Computed properties of Sr4TeSI2 (P2/m)

Sr4TeSI2 was derived from Ba4TeSI2 (P2/m) by replacing Ba by Sr.

The geometry is from r2SCAN (our DFT code, 500 eV cutoff) under symmetry constraints. Single-point runs followed with LDA (GPAW). Values from PBEsol (our DFT code) and the machine-learned potential PET-OMat-S follow a separate relaxation.

Computing times, on virtual CPUs of a shared AMD EPYC server
Method | k-points | One run
r2SCAN (our DFT code) | 5×8×5 | 1.7 min on 1 CPU
PBEsol (our DFT code) | 5×8×5 | 77 s on 1 CPU
LDA (GPAW) | 5×8×5 | not given
r2SCAN+SOC (our DFT code) | 5×8×5 | 82 s on 4 CPUs
HSE06 (our DFT code) | 4×7×4 | 76 s on 4 CPUs
PET-OMat-S | n/a | under 1 s on 1 CPU
One run is the wall time to compute the 8-atom cell from scratch, at fixed geometry with those k-points, plus any analysis of its bands, orbitals and charges, which differs between methods.

The formation energy's elemental references include the I2 molecule and the S8 molecule. The density of states is a broadened average over interpolated bands, and can be 20% or more from the value at the Fermi level itself.

The crystal is monoclinic (P2/m). Its primitive cell in fractional coordinates:
a, b, c = 7.966, 4.549, 8.093 Å; α, β, γ = 90°, 108.76°, 90°
S 0.5 0.5 0
Te 0 0 0
I 0 0.5 0.5
I 0.5 0 0.5
Sr 0.2854 0 0.7945
Sr 0.7146 0 0.2055
Sr 0.2623 0.5 0.2191
Sr 0.7377 0.5 0.7809

Formation energy (eV/atom): r2SCAN gives −1.819, PBEsol gives −1.654, PET-OMat-S gives −1.580
Volume per atom (Å³): r2SCAN gives 34.71, PBEsol gives 33.06, PET-OMat-S gives 35.40
Bulk modulus (GPa): PBEsol gives 31, PET-OMat-S gives 25
Density of states at E_F (states/eV per atom): r2SCAN gives 0.46, PBEsol gives 0.47, LDA gives 0.54
Shear modulus (GPa): PBEsol gives 18, PET-OMat-S gives 15
Debye temperature from elasticity (K): PBEsol gives 201, PET-OMat-S gives 182
Highest phonon at Γ (cm⁻¹): r2SCAN gives 218, PBEsol gives 219, PET-OMat-S gives 207

It has no band gap in r2SCAN, and the states at the Fermi level are mainly Sr d. It has none in HSE06 either. r2SCAN-L in the program VASP has no result, as it failed a test of convergence.

At 0 K, r2SCAN finds no imaginary vibration at the zone centre.